Relaxed structures: CaMnF5

In CaMnF5, one Ca atom in 4 was replaced by Cd, In or Bi. All runs used one cell of 28 atoms, in which the atoms and the lattice relaxed.

CaMnF5 (C2/c), spin-polarized, not the ground state, relaxed in r2SCAN:
{"group": "C2/c", "cell": {"a": 8.991, "b": 6.403, "c": 7.833, "beta": 116.06}, "sites": [["Ca", "4e", 0, 0.4553, 0.75], ["F", "4e", 0, 0.0955, 0.75], ["F", "8f", 0.0104, 0.2976, 0.4679], ["F", "8f", 0.2244, 0.0162, 0.1162], ["Mn", "4a", 0, 0, 0]]}

CaMnF5 (C2/c), spin-polarized, not the ground state, relaxed in PBEsol:
{"group": "C2/c", "cell": {"a": 8.974, "b": 6.369, "c": 7.858, "beta": 116.13}, "sites": [["Ca", "4e", 0, 0.4557, 0.75], ["F", "4e", 0, 0.0972, 0.75], ["F", "8f", 0.009, 0.2979, 0.4675], ["F", "8f", 0.2247, 0.0142, 0.1157], ["Mn", "4a", 0, 0, 0]]}

CaMnF5 (C2/c), spin-polarized, not the ground state, relaxed in r2SCAN+rVV10:
{"group": "C2/c", "cell": {"a": 8.96, "b": 6.391, "c": 7.778, "beta": 116.04}, "sites": [["Ca", "4e", 0, 0.4548, 0.25], ["F", "4e", 0, 0.0946, 0.25], ["F", "8f", 0.0127, 0.2985, 0.9689], ["F", "8f", 0.2246, 0.019, 0.6175], ["Mn", "4a", 0, 0, 0]]}

Cd substituting for Ca in CaMnF5 (C2/c), 1 in 4, spin-polarized, not the ground state, relaxed in r2SCAN:
28
Lattice="0 -6.3848 0 1.0684 3.1924 7.0224 -8.9801 0 0.0395" pbc="T T T"
Mn -4.498 -3.19 0.03
Mn -8.963 -0.002 0.04
F -0.197 -1.897 0.223
F -4.709 -5.102 0.266
F -2.877 -3.304 0.835
F -7.344 -0.109 0.868
Ca -0.855 -3.48 1.761
F -5.345 -2.539 1.78
Cd -5.345 -0.278 1.78
F -0.855 0.608 1.761
F -7.814 -3.304 2.726
F -3.347 -0.109 2.693
F -1.514 -1.897 3.298
F -5.982 1.283 3.294
Mn -6.193 -3.19 3.531
Mn -1.728 -0.002 3.52
F -1.929 -4.49 3.744
F -6.414 -1.29 3.773
F -4.572 -3.086 4.335
F -0.114 0.105 4.348
F -7.031 -3.806 5.294
Ca -2.565 -2.909 5.292
F -2.592 -0.613 5.289
Ca -7.057 0.284 5.291
F -0.528 -3.088 6.196
F -5.05 0.106 6.248
F -7.694 -1.297 6.839
F -3.208 1.902 6.81

Cd substituting for Ca in CaMnF5 (C2/c), 1 in 4, spin-polarized, not the ground state, relaxed in PBEsol:
28
Lattice="0 -6.3527 0 1.0563 3.1763 7.0409 -8.9642 0 0.0527" pbc="T T T"
Mn -4.488 -3.173 0.035
Mn -8.951 -0.002 0.053
F -0.184 -1.891 0.228
F -4.685 -5.077 0.273
F -2.865 -3.273 0.837
F -7.328 -0.09 0.873
Ca -0.856 -3.461 1.767
F -5.339 -2.514 1.793
Cd -5.339 -0.27 1.793
F -0.856 0.608 1.767
F -7.812 -3.273 2.75
F -3.35 -0.09 2.714
F -1.529 -1.891 3.306
F -5.992 1.276 3.313
Mn -1.726 -0.002 3.533
Mn -6.189 -3.173 3.552
F -1.913 -4.465 3.759
F -6.4 -1.286 3.805
F -4.566 -3.087 4.351
F -0.109 0.089 4.354
F -7.032 -3.793 5.32
Ca -2.568 -2.897 5.307
F -2.589 -0.616 5.307
Ca -7.052 0.28 5.321
F -0.547 -3.087 6.221
F -5.055 0.089 6.276
F -3.221 1.89 6.822
F -7.708 -1.288 6.868

Cd substituting for Ca in CaMnF5 (C2/c), 1 in 4, spin-polarized, not the ground state, relaxed in r2SCAN+rVV10:
28
Lattice="0 -6.3732 0 1.0704 3.1866 6.9705 -8.9505 0 0.0321" pbc="T T T"
Mn -4.484 -3.185 0.025
Mn -8.933 -0.001 0.033
F -4.718 -5.1 0.247
F -0.218 -1.898 0.212
F -2.87 -3.325 0.835
F -7.326 -0.134 0.872
Ca -0.851 -3.475 1.747
F -0.851 0.604 1.747
F -5.326 -2.548 1.763
Cd -5.326 -0.283 1.763
F -7.782 -3.325 2.69
F -3.327 -0.134 2.654
F -1.484 -1.898 3.281
F -5.935 1.273 3.278
Mn -6.169 -3.185 3.5
Mn -1.719 -0.001 3.492
F -1.943 -4.476 3.706
F -6.413 -1.281 3.726
F -4.557 -3.053 4.31
F -0.116 0.129 4.329
F -2.583 -0.605 5.246
Ca -7.03 0.287 5.243
F -6.999 -3.792 5.25
Ca -2.552 -2.899 5.253
F -0.516 -3.057 6.134
F -5.026 0.134 6.186
F -7.64 -1.289 6.79
F -3.169 1.906 6.77

In substituting for Ca in CaMnF5 (C2/c), 1 in 4, spin-polarized, not the ground state, relaxed in r2SCAN:
28
Lattice="0 -6.5488 0 1.1497 3.2744 6.8916 -8.9182 0 -0.0741" pbc="T T T"
Mn -8.878 -0.033 -0.072
Mn -4.477 -3.246 -0.022
F -0.171 -1.988 0.197
F -4.755 -5.266 0.343
F -2.843 -3.377 0.789
F -7.156 -0.244 0.793
Ca -0.827 -3.6 1.714
F -5.286 -2.598 1.677
In -5.286 -0.278 1.677
F -0.827 0.623 1.714
F -7.73 -3.377 2.564
F -3.416 -0.244 2.56
F -5.817 1.283 3.01
F -1.483 -1.988 3.23
Mn -6.096 -3.246 3.375
F -6.242 -1.166 3.447
Mn -1.695 -0.033 3.425
F -1.959 -4.633 3.656
F -4.473 -3.086 4.205
F -0.052 0.105 4.294
F -6.855 -3.902 5.029
Ca -6.958 0.292 5.09
Ca -2.465 -2.982 5.155
F -2.568 -0.628 5.216
F -0.453 -3.169 6.025
F -4.95 0.188 6.04
F -7.464 -1.359 6.589
F -3.181 2.108 6.797

In substituting for Ca in CaMnF5 (C2/c), 1 in 4, spin-polarized, not the ground state, relaxed in PBEsol:
28
Lattice="0 -6.5401 0 1.1517 3.2701 6.882 -8.8943 0 -0.0806" pbc="T T T"
Mn -4.461 -3.242 -0.027
F -0.165 -1.983 0.193
F -4.73 -5.264 0.323
F -2.822 -3.371 0.778
F -7.15 -0.23 0.778
Ca -0.824 -3.595 1.71
F -5.271 -2.605 1.67
In -5.271 -0.275 1.67
F -0.824 0.607 1.71
F -7.72 -3.371 2.563
F -3.392 -0.23 2.562
F -5.812 1.276 3.017
F -1.483 -1.983 3.228
Mn -6.081 -3.242 3.368
F -6.225 -1.163 3.444
Mn -1.679 -0.033 3.422
F -1.926 -4.627 3.649
F -4.457 -3.094 4.196
F -0.035 0.096 4.276
F -6.847 -3.88 5.024
Ca -2.461 -2.977 5.143
Ca -6.929 0.293 5.08
F -2.544 -0.61 5.198
F -0.461 -3.174 6.027
F -4.934 0.176 6.026
F -7.464 -1.357 6.574
F -3.165 2.107 6.778
Mn -7.712 3.237 6.8

In substituting for Ca in CaMnF5 (C2/c), 1 in 4, spin-polarized, not the ground state, relaxed in r2SCAN+rVV10:
28
Lattice="0 -6.5281 0 1.153 3.264 6.8584 -8.885 0 -0.0835" pbc="T T T"
Mn -8.845 -0.033 -0.081
Mn -4.46 -3.235 -0.031
F -0.186 -1.987 0.197
F -4.754 -5.25 0.323
F -2.833 -3.385 0.785
F -7.133 -0.261 0.788
Ca -0.822 -3.593 1.704
F -5.265 -2.589 1.662
In -5.265 -0.279 1.662
F -0.822 0.619 1.704
F -7.697 -3.385 2.54
F -3.397 -0.261 2.537
F -5.775 1.278 3.002
F -1.459 -1.987 3.211
Mn -6.07 -3.235 3.355
F -6.233 -1.164 3.424
Mn -1.684 -0.033 3.406
F -1.965 -4.613 3.63
F -4.455 -3.055 4.189
F -0.047 0.121 4.278
F -6.825 -3.888 5.003
Ca -2.45 -2.969 5.125
Ca -6.927 0.295 5.059
F -2.552 -0.624 5.18
F -0.444 -3.143 5.989
F -4.922 0.209 5.994
F -7.412 -1.349 6.553
F -3.144 2.101 6.759

Bi substituting for Ca in CaMnF5 (C2/c), 1 in 4, spin-polarized, not the ground state, relaxed in r2SCAN:
28
Lattice="0 -6.6689 0 1.1849 3.3345 6.9226 -9.0173 0 -0.1038" pbc="T T T"
F -4.764 -5.391 0.22
F -0.181 -1.994 0.232
F -7.354 -0.092 0.712
F -2.867 -3.48 0.774
Ca -0.831 -3.639 1.718
F -5.34 -2.855 1.666
Bi -5.34 -0.308 1.666
F -0.831 0.635 1.718
F -7.812 -3.48 2.557
F -3.325 -0.092 2.62
F -5.915 1.278 3.111
F -1.481 -1.994 3.203
Mn -6.191 -3.331 3.407
Mn -1.615 0.011 3.453
F -6.392 -1.289 3.595
F -1.861 -4.659 3.65
F -4.546 -3.177 4.225
F 0.03 0.128 4.289
F -6.986 -3.96 5.065
Ca -2.474 -3.029 5.075
F -2.508 -0.626 5.189
Ca -7.02 0.306 5.179
F -4.948 0.158 6.029
F -0.507 -3.206 6.069
F -7.633 -1.325 6.604
F -3.103 2.046 6.659
Mn -3.304 0.003 6.847
Mn 1.138 -3.323 6.905

Bi substituting for Ca in CaMnF5 (C2/c), 1 in 4, spin-polarized, not the ground state, relaxed in PBEsol:
28
Lattice="0 -6.6404 0 1.1798 3.3202 6.9232 -8.9952 0 -0.1011" pbc="T T T"
F -4.742 -5.365 0.209
F -0.185 -1.985 0.222
F -7.34 -0.109 0.709
F -2.853 -3.454 0.776
Ca -0.829 -3.622 1.718
F -5.327 -2.822 1.668
Bi -5.327 -0.309 1.668
F -0.829 0.617 1.718
F -7.801 -3.454 2.56
F -3.314 -0.109 2.626
F -5.912 1.275 3.126
F -1.474 -1.985 3.214
Mn -6.179 -3.314 3.409
Mn -1.606 0.006 3.456
F -1.849 -4.646 3.647
F -6.369 -1.275 3.594
F -4.534 -3.171 4.224
F 0.04 0.126 4.287
F -6.981 -3.928 5.069
Ca -2.475 -3.018 5.077
F -2.493 -0.608 5.189
Ca -6.999 0.302 5.182
F -4.941 0.149 6.035
F -0.519 -3.194 6.073
F -7.625 -1.326 6.612
F -3.105 2.046 6.664
Mn -3.295 0.006 6.849
Mn 1.127 -3.314 6.904

Bi substituting for Ca in CaMnF5 (C2/c), 1 in 4, spin-polarized, not the ground state, relaxed in r2SCAN+rVV10:
28
Lattice="0 -6.6414 0 1.1813 3.3207 6.8896 -8.9904 0 -0.1033" pbc="T T T"
F -4.766 -5.369 0.208
F -0.19 -1.988 0.233
F -7.337 -0.098 0.715
F -2.857 -3.484 0.778
Ca -0.828 -3.629 1.709
F -5.324 -2.844 1.658
Bi -5.324 -0.313 1.658
F -0.828 0.632 1.709
F -7.79 -3.484 2.537
F -3.311 -0.098 2.601
F -5.881 1.273 3.108
F -1.467 -1.988 3.186
Mn -6.174 -3.318 3.393
Mn -1.609 0.011 3.437
F -1.865 -4.638 3.631
F -6.393 -1.282 3.575
F -4.536 -3.144 4.217
F 0.032 0.137 4.273
F -6.97 -3.946 5.046
Ca -2.469 -3.011 5.05
F -2.496 -0.625 5.159
Ca -6.997 0.31 5.155
F -0.508 -3.184 6.036
F -4.93 0.176 5.988
F -7.601 -1.317 6.574
F -3.073 2.039 6.63
Mn -3.292 0.003 6.812
Mn 1.133 -3.31 6.872
